Relaxed structures: GaAl3P3As

In GaAl3P3As, one Ga atom in 4 was replaced by B, Si or Ge. All runs used one cell of 32 atoms, in which the atoms and the lattice relaxed.

GaAl3P3As (started in Cm), relaxed in LDA (GPAW):
32
Lattice="6.4313 -5.8179 0.0014 5.264 1.9399 6.6144 -7.5998 -1.9399 6.6114" pbc="T T T"
Ga 6.414 -5.818 0.041
P 0.587 -1.94 1.246
Al 2.909 -1.939 1.652
P 3.493 -3.879 2.874
Al 5.816 -3.879 3.258
Al -0.615 -1.94 3.257
As 0.011 -3.879 4.545
As 6.443 -1.939 4.547
As 0.012 0 4.545
Al 2.404 -3.878 4.971
Al -4.027 -1.939 4.97
Al 2.404 0 4.971
P 2.926 -5.818 6.217
P -3.506 -3.879 6.215
P 9.358 -3.878 6.218
P 2.926 -1.939 6.217
Ga 5.246 -5.818 6.654
Ga -1.186 -3.879 6.653
Ga 5.246 -1.939 6.654
P -0.581 -5.818 7.859
P 5.851 -3.879 7.861
P -0.581 -1.94 7.859
Al 1.741 -5.818 8.265
Al 8.173 -3.878 8.266
Al 1.742 -1.939 8.265
P 2.325 -3.879 9.487
P -4.106 -1.94 9.485
P 2.326 0 9.487
Al 4.648 -3.879 9.871
Al -1.783 -1.94 9.869
As -1.156 0 11.158
Al 1.236 -3.878 11.584

GaAl3P3As (Cm), relaxed in HSE06 (our DFT code):
{"group": "Cm", "cell": {"a": 12.956, "b": 3.906, "c": 6.766, "beta": 100.0}, "sites": [["Al", "2a", 0.2488, 0.5, 0.2497], ["Al", "2a", 0.2551, 0, 0.7516], ["Al", "2a", 0.497, 0, 0.4922], ["As", "2a", 0.0632, 0, 0.6875], ["Ga", "2a", 0.499, 0.5, 0.0065], ["P", "2a", 0.0625, 0.5, 0.1878], ["P", "2a", 0.3112, 0, 0.4346], ["P", "2a", 0.3131, 0.5, 0.9401]]}

B substituting for Ga in GaAl3P3As (Cm), 1 in 4, relaxed in r2SCAN (our DFT code):
32
Lattice="6.4104 -5.7902 -0.0008 5.2442 1.9302 6.6003 -7.5758 -1.929 6.6007" pbc="T T T"
Al 2.848 -1.983 1.611
P 3.503 -3.868 2.875
Al -0.623 -1.957 3.181
Al 5.818 -3.853 3.327
As 0.061 -0.059 4.535
As 0.042 -3.829 4.562
As 6.284 -1.931 4.773
Al -4.031 -1.924 4.949
Al 2.457 -3.821 4.989
Al 2.466 -0.045 4.981
P 2.921 -5.788 6.206
P -3.487 -3.852 6.201
P 9.324 -3.864 6.198
P 3.204 -1.931 6.262
Ga 5.231 -5.732 6.637
Ga 5.22 1.869 6.638
Ga -1.179 -3.855 6.654
B 5.213 -1.93 6.652
P 5.741 -3.624 7.7
P 5.753 -0.235 7.692
P -0.594 -5.812 7.871
P -0.553 -1.908 7.858
Al 8.081 -3.812 8.209
Al 1.795 -1.922 8.221
Al 1.733 -5.79 8.254
P -4.113 -1.968 9.438
P 2.281 0.038 9.444
P 2.279 -3.85 9.496
Al 4.628 -3.797 9.808
Al -1.786 -1.973 9.887
As -1.176 0.028 11.101
Al 1.163 -3.854 11.592

B substituting for Ga in GaAl3P3As (Cm), 1 in 4, relaxed in PBEsol (our DFT code) (doubtful: it relaxed to a cell whose proportions differ from the given one's by over 8%):
32
Lattice="6.3986 -5.7768 -0.0003 5.2352 1.9259 6.5906 -7.5611 -1.9244 6.5895" pbc="T T T"
Al 2.836 -1.983 1.607
P 3.501 -3.861 2.87
Al -0.625 -1.953 3.167
Al 5.814 -3.844 3.327
As 0.067 -0.065 4.532
As 0.045 -3.817 4.559
As 6.266 -1.927 4.782
Al -4.023 -1.921 4.941
Al 2.459 -3.807 4.982
Al 2.471 -0.049 4.975
P 2.917 -5.774 6.196
P 9.309 -3.855 6.192
P -3.478 -3.842 6.194
P 3.215 -1.926 6.257
Ga 5.222 -5.715 6.63
Ga -1.176 -3.845 6.648
B 5.204 -1.926 6.643
Ga 5.212 1.861 6.633
P 5.725 -3.605 7.679
P 5.739 -0.246 7.671
P -0.55 -1.9 7.844
P -0.592 -5.8 7.859
Al 1.731 -5.775 8.24
Al 8.058 -3.801 8.194
Al 1.796 -1.917 8.202
P -4.107 -1.966 9.417
P 2.272 0.041 9.426
P 2.272 -3.839 9.483
Al 4.619 -3.783 9.787
Al -1.782 -1.974 9.871
As -1.178 0.029 11.084
Al 1.16 -3.844 11.577

B substituting for Ga in GaAl3P3As (Cm), 1 in 4, relaxed in r2SCAN+rVV10 (our DFT code):
32
Lattice="6.3974 -5.7778 -0.0005 5.2338 1.9261 6.5875 -7.5601 -1.9249 6.5872" pbc="T T T"
Al 2.841 -1.979 1.608
P 3.496 -3.86 2.87
Al -0.622 -1.952 3.174
Al 5.808 -3.845 3.321
As 0.062 -0.06 4.528
As 0.042 -3.82 4.554
As 6.271 -1.927 4.765
Al -4.023 -1.92 4.94
Al 2.452 -3.812 4.979
Al 2.462 -0.046 4.972
P 2.916 -5.776 6.194
P 9.306 -3.856 6.187
P -3.479 -3.844 6.189
P 3.199 -1.927 6.25
Ga 5.221 -5.719 6.625
Ga -1.176 -3.847 6.641
B 5.203 -1.926 6.639
Ga 5.211 1.865 6.626
P 5.729 -3.616 7.684
P 5.742 -0.235 7.676
P -0.552 -1.903 7.841
P -0.592 -5.8 7.855
Al 1.73 -5.778 8.237
Al 8.063 -3.804 8.192
Al 1.792 -1.918 8.203
P -4.105 -1.964 9.418
P 2.276 0.038 9.424
P 2.274 -3.841 9.477
Al 4.619 -3.789 9.789
Al -1.781 -1.97 9.868
As -1.174 0.028 11.08
Al 1.161 -3.846 11.569

B substituting for Ga in GaAl3P3As (Cm), 1 in 4, relaxed in HSE06 (our DFT code):
32
Lattice="6.4101 -5.7899 -0.0006 5.2439 1.9297 6.6005 -7.5747 -1.9284 6.6003" pbc="T T T"
Al 2.845 -1.986 1.612
P 3.505 -3.869 2.875
Al -0.623 -1.959 3.174
Al 5.82 -3.853 3.329
As 0.064 -0.062 4.533
As 0.045 -3.827 4.561
As 6.278 -1.931 4.781
Al -4.031 -1.924 4.948
Al 2.462 -3.819 4.989
Al 2.47 -0.047 4.981
P 2.917 -5.788 6.206
P -3.49 -3.851 6.201
P 9.319 -3.864 6.198
P 3.211 -1.931 6.265
Ga 5.231 -5.73 6.638
Ga 5.22 1.867 6.639
Ga -1.179 -3.855 6.656
B 5.213 -1.931 6.653
P 5.739 -3.617 7.696
P 5.751 -0.243 7.689
P -0.592 -5.812 7.875
P -0.55 -1.906 7.861
Al 8.077 -3.811 8.209
Al 1.798 -1.922 8.221
Al 1.734 -5.79 8.256
P -4.112 -1.969 9.436
P 2.28 0.039 9.442
P 2.279 -3.848 9.497
Al 4.628 -3.793 9.804
Al -1.785 -1.975 9.887
As -1.177 0.03 11.097
Al 1.161 -3.854 11.593

Si substituting for Ga in GaAl3P3As (Cm), 1 in 4, relaxed in r2SCAN (our DFT code):
32
Lattice="6.4719 -5.8407 -0.0195 5.2736 1.9451 6.6141 -7.6641 -1.9419 6.6503" pbc="T T T"
Ga 6.449 -5.829 0
P 0.561 -2.006 1.2
Al 2.927 -1.971 1.628
P 3.517 -3.897 2.876
Al 5.845 -3.92 3.261
Al -0.65 -1.965 3.252
As 0.014 -3.875 4.58
As 6.441 -1.949 4.594
As 0.021 -0.032 4.561
Al 2.424 -3.903 4.976
Al -4.073 -1.941 4.991
Al 2.429 0.002 4.969
P 2.929 -5.841 6.228
P -3.532 -3.883 6.24
P 9.403 -3.896 6.203
P 3.009 -1.948 6.25
Ga -1.212 -3.891 6.684
Si 5.257 -1.946 6.656
Ga -1.224 -0.009 6.658
P 5.833 -3.831 7.816
P -0.612 -5.84 7.892
P -0.603 -1.941 7.888
Al 8.198 -3.874 8.243
Al 1.725 -5.835 8.278
Al 1.734 -1.943 8.296
P 2.297 -3.889 9.516
P -4.174 -1.957 9.506
P 2.29 0.017 9.498
Al 4.632 -3.856 9.878
Al -1.843 -1.934 9.894
As -1.201 0.018 11.171
Al 1.218 -3.886 11.625

Si substituting for Ga in GaAl3P3As (Cm), 1 in 4, relaxed in PBEsol (our DFT code) (doubtful: it relaxed to a cell whose proportions differ from the given one's by over 8%):
32
Lattice="6.462 -5.8319 -0.0188 5.2655 1.9415 6.6035 -7.6522 -1.9396 6.6399" pbc="T T T"
Ga 6.439 -5.82 0.003
P 0.56 -2 1.195
Al 2.919 -1.97 1.624
P 3.512 -3.891 2.871
Al -0.651 -1.964 3.242
Al 5.837 -3.918 3.257
As 0.015 -3.868 4.578
As 6.433 -1.946 4.587
As 0.023 -0.037 4.558
Al 2.425 -3.897 4.969
Al -4.065 -1.938 4.984
Al 2.431 0.001 4.961
P 2.926 -5.833 6.22
P -3.524 -3.876 6.232
P 9.391 -3.892 6.196
P 3.006 -1.946 6.241
Si 5.25 -1.944 6.646
Ga -1.223 -0.01 6.65
Ga -1.211 -3.885 6.678
P 5.823 -3.829 7.802
P -0.612 -5.831 7.878
P -0.602 -1.939 7.873
Al 8.181 -3.868 8.229
Al 1.72 -5.826 8.264
Al 1.731 -1.941 8.281
P 2.291 -3.884 9.501
P -4.171 -1.956 9.487
P 2.283 0.018 9.48
Al 4.623 -3.848 9.861
Al -1.843 -1.933 9.876
As -1.2 0.018 11.155
Al 1.219 -3.881 11.61

Si substituting for Ga in GaAl3P3As (Cm), 1 in 4, relaxed in r2SCAN+rVV10 (our DFT code):
32
Lattice="6.4615 -5.8218 -0.0232 5.2625 1.9402 6.6037 -7.6484 -1.9277 6.6374" pbc="T T T"
Ga 6.438 -5.811 -0.007
P 0.562 -1.999 1.198
Al 2.923 -1.964 1.624
P 3.512 -3.882 2.87
Al -0.649 -1.955 3.245
Al 5.835 -3.907 3.252
As 0.016 -3.859 4.571
As 6.43 -1.942 4.585
As 0.021 -0.03 4.555
Al 2.421 -3.886 4.964
Al -4.064 -1.929 4.98
Al 2.423 0.005 4.96
P 2.926 -5.818 6.215
P -3.523 -3.864 6.228
P 9.387 -3.882 6.191
P 3.004 -1.938 6.238
Si 5.247 -1.936 6.64
Ga -1.223 -0.001 6.644
Ga -1.209 -3.87 6.668
P 5.824 -3.813 7.802
P -0.607 -5.815 7.873
P -0.601 -1.927 7.872
Al 8.184 -3.856 8.226
Al 1.724 -5.809 8.259
Al 1.731 -1.93 8.279
P 2.293 -3.87 9.497
P -4.167 -1.943 9.489
P 2.285 0.023 9.482
Al 4.623 -3.837 9.858
Al -1.84 -1.921 9.874
As -1.199 0.024 11.152
Al 1.216 -3.864 11.602

Si substituting for Ga in GaAl3P3As (Cm), 1 in 4, relaxed in HSE06 (our DFT code):
32
Lattice="6.448 -5.8424 -0.0065 5.2727 1.9515 6.6294 -7.6362 -1.9576 6.6473" pbc="T T T"
Ga 6.426 -5.833 0.019
P 0.559 -2.014 1.201
Al 2.921 -1.973 1.639
P 3.506 -3.902 2.884
Al 5.831 -3.921 3.277
Al -0.645 -1.971 3.253
As 0.014 -3.883 4.582
As 6.42 -1.945 4.61
As 0.028 -0.035 4.559
Al 2.425 -3.909 4.987
Al -4.056 -1.951 4.993
Al 2.436 0.004 4.978
P 2.921 -5.851 6.24
P -3.523 -3.896 6.242
P 9.377 -3.894 6.225
P 3.013 -1.951 6.259
Ga -1.202 -3.901 6.698
Si 5.254 -1.947 6.68
Ga -1.206 -0.013 6.667
P 5.822 -3.832 7.836
P -0.604 -5.854 7.904
P -0.586 -1.948 7.897
Al 1.729 -5.848 8.296
Al 8.184 -3.874 8.271
Al 1.747 -1.948 8.314
P 2.297 -3.899 9.532
P -4.15 -1.971 9.508
P 2.296 0.017 9.511
Al 4.63 -3.86 9.9
Al -1.822 -1.944 9.904
As -1.184 0.013 11.178
Al 1.225 -3.896 11.647

Ge substituting for Ga in GaAl3P3As (Cm), 1 in 4, relaxed in r2SCAN (our DFT code):
32
Lattice="6.4871 -5.8519 -0.0135 5.2973 1.9547 6.6539 -7.6833 -1.9538 6.6787" pbc="T T T"
Ga 6.466 -5.844 0.009
P 0.588 -1.939 1.263
Al 2.942 -1.957 1.657
P 3.521 -3.902 2.899
Al 5.864 -3.926 3.255
Al -0.636 -1.963 3.288
As 6.519 -1.951 4.524
As 0.002 -3.9 4.593
As 0.006 -0.013 4.582
Al 2.41 -3.915 5.006
Al -4.081 -1.949 5.018
Al 2.414 0.008 5
P 2.938 -5.854 6.267
P -3.545 -3.9 6.274
P 9.432 -3.901 6.251
P 2.919 -1.953 6.274
Ga -1.213 -3.901 6.712
Ge 5.283 -1.945 6.675
Ga -1.218 -0.009 6.697
P -0.611 -5.858 7.914
P 5.885 -3.907 7.912
P -0.612 -1.946 7.92
Al 1.73 -5.851 8.326
Al 8.237 -3.891 8.31
Al 1.725 -1.949 8.346
P 2.323 -3.9 9.562
P -4.171 -1.955 9.569
P 2.321 0.007 9.561
Al 4.663 -3.885 9.938
Al -1.828 -1.93 9.933
As -1.191 0.009 11.238
Al 1.241 -3.9 11.677

Ge substituting for Ga in GaAl3P3As (Cm), 1 in 4, relaxed in PBEsol (our DFT code) (doubtful: it relaxed to a cell whose proportions differ from the given one's by over 8%):
32
Lattice="6.4751 -5.8435 -0.0111 5.2863 1.9477 6.6394 -7.659 -1.9424 6.6564" pbc="T T T"
Ga 6.453 -5.829 0.012
P 0.585 -1.94 1.247
Al 2.937 -1.959 1.649
P 3.515 -3.896 2.889
Al 5.849 -3.928 3.254
Al -0.639 -1.961 3.273
As 6.498 -1.951 4.532
As 0.011 -3.886 4.588
As 0.015 -0.02 4.576
Al 2.419 -3.909 4.993
Al -4.062 -1.941 5.002
Al 2.422 0.008 4.986
P 9.419 -3.899 6.238
P 2.941 -5.843 6.252
P -3.525 -3.885 6.255
P 2.936 -1.949 6.259
Ga -1.205 -3.89 6.699
Ge 5.276 -1.942 6.665
Ga -1.215 -0.009 6.68
P -0.602 -5.84 7.894
P 5.872 -3.894 7.883
P -0.601 -1.942 7.898
Al 1.733 -5.836 8.302
Al 8.222 -3.883 8.287
Al 1.73 -1.944 8.325
P 2.318 -3.892 9.537
P -4.16 -1.947 9.532
P 2.313 0.011 9.531
Al 4.652 -3.871 9.914
Al -1.825 -1.921 9.904
As -1.182 0.014 11.209
Al 1.252 -3.889 11.653

Ge substituting for Ga in GaAl3P3As (Cm), 1 in 4, relaxed in LDA (GPAW):
32
Lattice="6.4433 -5.8107 -0.0121 5.2589 1.9363 6.5978 -7.6229 -1.9321 6.6177" pbc="T T T"
Ga 6.424 -5.798 0.005
P 0.585 -1.937 1.244
Al 2.923 -1.95 1.64
P 3.499 -3.874 2.873
Al 5.819 -3.904 3.237
Al -0.639 -1.951 3.252
As 6.465 -1.94 4.505
As 0.018 -0.021 4.541
As 0.014 -3.864 4.554
Al 2.405 -3.886 4.962
Al -4.046 -1.93 4.971
Al 2.409 0.007 4.955
P 2.916 -5.811 6.212
P -3.518 -3.864 6.216
P 9.362 -3.877 6.197
P 2.919 -1.939 6.221
Ge 5.247 -1.932 6.621
Ga -1.208 -0.009 6.633
Ga -1.199 -3.869 6.652
P 5.844 -3.865 7.838
P -0.595 -5.808 7.857
P -0.595 -1.931 7.86
Al 8.18 -3.86 8.237
Al 1.724 -5.804 8.254
Al 1.721 -1.934 8.276
P 2.306 -3.87 9.481
P -4.141 -1.938 9.476
P 2.3 0.011 9.473
Al -1.821 -1.914 9.847
Al 4.626 -3.849 9.853
As -1.175 0.013 11.133
Al 1.24 -3.868 11.581

Ge substituting for Ga in GaAl3P3As (Cm), 1 in 4, relaxed in r2SCAN+rVV10 (our DFT code):
32
Lattice="6.4726 -5.8378 -0.013 5.2841 1.9478 6.636 -7.6621 -1.9452 6.6587" pbc="T T T"
Ga 6.451 -5.828 0.008
P 0.586 -1.938 1.252
Al 2.936 -1.955 1.65
P 3.513 -3.893 2.891
Al 5.849 -3.919 3.25
Al -0.637 -1.958 3.277
As 6.499 -1.948 4.522
As 0.006 -3.886 4.583
As 0.009 -0.015 4.571
Al 2.41 -3.906 4.992
Al -4.068 -1.942 5.003
Al 2.412 0.008 4.985
P 9.412 -3.894 6.234
P 2.935 -5.839 6.25
P -3.531 -3.887 6.256
P 2.923 -1.948 6.257
Ga -1.208 -3.889 6.694
Ge 5.27 -1.941 6.657
Ga -1.215 -0.009 6.677
P -0.607 -5.84 7.892
P 5.87 -3.892 7.884
P -0.607 -1.94 7.898
Al 1.728 -5.834 8.302
Al 8.218 -3.88 8.285
Al 1.724 -1.943 8.324
P 2.317 -3.89 9.536
P -4.161 -1.949 9.539
P 2.313 0.009 9.533
Al 4.651 -3.872 9.911
Al -1.825 -1.923 9.906
As -1.187 0.011 11.207
Al 1.242 -3.888 11.648

Ge substituting for Ga in GaAl3P3As (Cm), 1 in 4, relaxed in HSE06 (our DFT code):
32
Lattice="6.4754 -5.8663 -0.0022 5.2989 1.9588 6.6518 -7.6578 -1.9585 6.6547" pbc="T T T"
Ga 6.453 -5.85 0.03
P 0.589 -1.942 1.252
Al 2.94 -1.96 1.656
P 3.514 -3.912 2.888
Al 5.849 -3.934 3.271
Al -0.628 -1.966 3.283
As 6.497 -1.955 4.545
As 0.011 -3.91 4.584
As 0.017 -0.013 4.575
Al 2.422 -3.927 4.997
Al -4.061 -1.955 5.002
Al 2.427 0.01 4.992
P 9.423 -3.91 6.25
P 2.942 -5.87 6.256
P -3.529 -3.909 6.252
P 2.941 -1.957 6.255
Ga -1.2 -3.912 6.708
Ge 5.287 -1.952 6.691
Ga -1.206 -0.016 6.689
P -0.596 -5.868 7.909
P 5.883 -3.922 7.902
P -0.589 -1.957 7.909
Al 1.742 -5.866 8.314
Al 8.234 -3.903 8.308
Al 1.744 -1.953 8.334
P 2.331 -3.911 9.545
P -4.146 -1.959 9.537
P 2.334 0.008 9.542
Al 4.667 -3.897 9.935
Al -1.811 -1.935 9.921
As -1.169 0.009 11.219
Al 1.255 -3.908 11.665
